Relaxed structures: FeC4O4

A uniaxial stress strained FeC4O4 along [100]. Positive strain is tensile. The atoms and the rest of the lattice relaxed, so that the only stress is the imposed one.

FeC4O4 (Ibam), -2% uniaxial strain along [100], relaxed in r2SCAN+rVV10 (VASP):
{"group": "Ibam", "cell": {"a": 6.482, "b": 13.676, "c": 5.431}, "sites": [["C", "8j", 0.1144, 0.1197, 0.5], ["C", "8j", 0.2486, 0.057, 0], ["Fe", "4c", 0, 0, 0], ["O", "8j", 0.0933, 0.4046, 0.5], ["O", "8j", 0.1849, 0.1969, 0.5]]}

FeC4O4 (Ibam), -2% uniaxial strain along [100], relaxed in rev-vdW-DF2 (VASP):
{"group": "Ibam", "cell": {"a": 6.6, "b": 13.806, "c": 5.467}, "sites": [["C", "8j", 0.113, 0.1189, 0], ["C", "8j", 0.2454, 0.0565, 0.5], ["Fe", "4c", 0, 0, 0], ["O", "8j", 0.0981, 0.4056, 0], ["O", "8j", 0.1835, 0.1957, 0]]}

FeC4O4 (Ibam), -1% uniaxial strain along [100], relaxed in r2SCAN+rVV10 (VASP):
{"group": "Ibam", "cell": {"a": 6.548, "b": 13.638, "c": 5.428}, "sites": [["C", "8j", 0.1144, 0.1198, 0.5], ["C", "8j", 0.2465, 0.0569, 0], ["Fe", "4c", 0, 0, 0], ["O", "8j", 0.0963, 0.4052, 0.5], ["O", "8j", 0.186, 0.1968, 0.5]]}

FeC4O4 (Ibam), -1% uniaxial strain along [100], relaxed in rev-vdW-DF2 (VASP):
{"group": "Ibam", "cell": {"a": 6.667, "b": 13.772, "c": 5.466}, "sites": [["C", "8j", 0.1128, 0.119, 0], ["C", "8j", 0.2433, 0.0563, 0.5], ["Fe", "4c", 0, 0, 0], ["O", "8j", 0.1011, 0.4062, 0], ["O", "8j", 0.184, 0.1957, 0]]}

FeC4O4 (Ibam), +1% uniaxial strain along [100], relaxed in r2SCAN+rVV10 (VASP):
{"group": "Ibam", "cell": {"a": 6.681, "b": 13.573, "c": 5.423}, "sites": [["C", "8j", 0.1138, 0.1199, 0], ["C", "8j", 0.2425, 0.0565, 0.5], ["Fe", "4c", 0, 0, 0], ["O", "8j", 0.1022, 0.4066, 0], ["O", "8j", 0.1872, 0.1967, 0]]}

FeC4O4 (Ibam), +1% uniaxial strain along [100], relaxed in rev-vdW-DF2 (VASP):
{"group": "Ibam", "cell": {"a": 6.802, "b": 13.72, "c": 5.46}, "sites": [["C", "8j", 0.1115, 0.1192, 0.5], ["C", "8j", 0.2395, 0.0558, 0], ["Fe", "4c", 0, 0, 0], ["O", "8j", 0.1069, 0.4078, 0.5], ["O", "8j", 0.1834, 0.1957, 0.5]]}

FeC4O4 (Ibam), +2% uniaxial strain along [100], relaxed in r2SCAN+rVV10 (VASP) (doubtful: two programs disagree under rev-vdW-DF2):
{"group": "Ibam", "cell": {"a": 6.747, "b": 13.548, "c": 5.42}, "sites": [["C", "8j", 0.1132, 0.12, 0.5], ["C", "8j", 0.2406, 0.0563, 0], ["Fe", "4c", 0, 0, 0], ["O", "8j", 0.1051, 0.4073, 0.5], ["O", "8j", 0.187, 0.1966, 0.5]]}

FeC4O4 (Ibam), +2% uniaxial strain along [100], relaxed in rev-vdW-DF2 (VASP) (doubtful: two programs disagree under rev-vdW-DF2):
{"group": "Ibam", "cell": {"a": 6.869, "b": 13.701, "c": 5.456}, "sites": [["C", "8j", 0.1105, 0.1193, 0.5], ["C", "8j", 0.2376, 0.0554, 0], ["Fe", "4c", 0, 0, 0], ["O", "8j", 0.1097, 0.4087, 0.5], ["O", "8j", 0.1824, 0.1958, 0.5]]}

FeC4O4 (Ibam), +2% uniaxial strain along [100], other dimensions held, relaxed in r2SCAN+rVV10 (VASP):
{"group": "Ibam", "cell": {"a": 6.747, "b": 13.606, "c": 5.425}, "sites": [["C", "8j", 0.1128, 0.1196, 0.5], ["C", "8j", 0.2406, 0.0561, 0], ["Fe", "4c", 0, 0, 0], ["O", "8j", 0.1052, 0.4076, 0.5], ["O", "8j", 0.186, 0.1961, 0.5]]}

FeC4O4 (Ibam), +2% uniaxial strain along [100], other dimensions held, relaxed in rev-vdW-DF2 (VASP):
{"group": "Ibam", "cell": {"a": 6.869, "b": 13.748, "c": 5.463}, "sites": [["C", "8j", 0.1102, 0.119, 0.5], ["C", "8j", 0.2375, 0.0554, 0], ["Fe", "4c", 0, 0, 0], ["O", "8j", 0.11, 0.4086, 0.5], ["O", "8j", 0.1816, 0.1954, 0.5]]}
